Relaxed structures: AlBN2

In AlBN2, one Al atom in 9 was replaced by Mg, Ge or Pb. All runs used one cell of 36 atoms, in which the atoms and the lattice relaxed.

Mg substituting for Al in AlBN2 (P3m1), 1 in 9, relaxed in PBE (VASP):
{"group": "R3m", "cell": {"a": 8.616, "c": 14.184}, "sites": [["Al", "3a", 0, 0, 0.4991], ["Al", "3a", 0, 0, 0.8321], ["Al", "18c", 0.0014, 0.334, 0.8327], ["B", "9b", 0.1071, 0.5535, 0.6723], ["B", "9b", 0.1086, 0.2171, 0.341], ["B", "9b", 0.111, 0.2221, 0.6721], ["Mg", "3a", 0, 0, 0.1704], ["N", "3a", 0, 0, 0.31], ["N", "3a", 0, 0, 0.634], ["N", "3a", 0, 0, 0.9666], ["N", "9b", 0.1012, 0.5506, 0.7767], ["N", "9b", 0.1093, 0.5546, 0.1153], ["N", "9b", 0.1111, 0.2221, 0.7796], ["N", "18c", 0.0007, 0.3326, 0.3001]]}

Ge substituting for Al in AlBN2 (P3m1), 1 in 9, relaxed in PBE (VASP):
{"group": "R3m", "cell": {"a": 8.586, "c": 14.273}, "sites": [["Al", "3a", 0, 0, 0.5004], ["Al", "3a", 0, 0, 0.8302], ["Al", "18c", 0.002, 0.3344, 0.8336], ["B", "9b", 0.1085, 0.5542, 0.6682], ["B", "9b", 0.1096, 0.2192, 0.3428], ["B", "9b", 0.111, 0.5555, 0.3389], ["Ge", "3a", 0, 0, 0.1657], ["N", "3a", 0, 0, 0.3163], ["N", "3a", 0, 0, 0.6349], ["N", "3a", 0, 0, 0.9643], ["N", "9b", 0.1078, 0.5539, 0.7751], ["N", "9b", 0.1086, 0.5543, 0.1168], ["N", "9b", 0.1097, 0.5549, 0.446], ["N", "18c", 0.0001, 0.3313, 0.3005]]}

Pb substituting for Al in AlBN2 (P3m1), 1 in 9, spin-polarized, relaxed in PBE (VASP):
{"group": "R3m", "cell": {"a": 8.704, "c": 14.369}, "sites": [["Al", "3a", 0, 0, 0.4988], ["Al", "3a", 0, 0, 0.8308], ["Al", "18c", 0.0012, 0.3345, 0.4994], ["B", "9b", 0.0995, 0.5498, 0.6675], ["B", "9b", 0.1102, 0.2203, 0.6723], ["B", "9b", 0.1106, 0.2212, 0.3453], ["N", "3a", 0, 0, 0.3265], ["N", "3a", 0, 0, 0.6345], ["N", "3a", 0, 0, 0.9641], ["N", "9b", 0.0845, 0.5423, 0.7709], ["N", "9b", 0.1067, 0.5534, 0.1184], ["N", "9b", 0.1101, 0.555, 0.4457], ["N", "18c", 0.002, 0.3298, 0.2994], ["Pb", "3a", 0, 0, 0.1723]]}
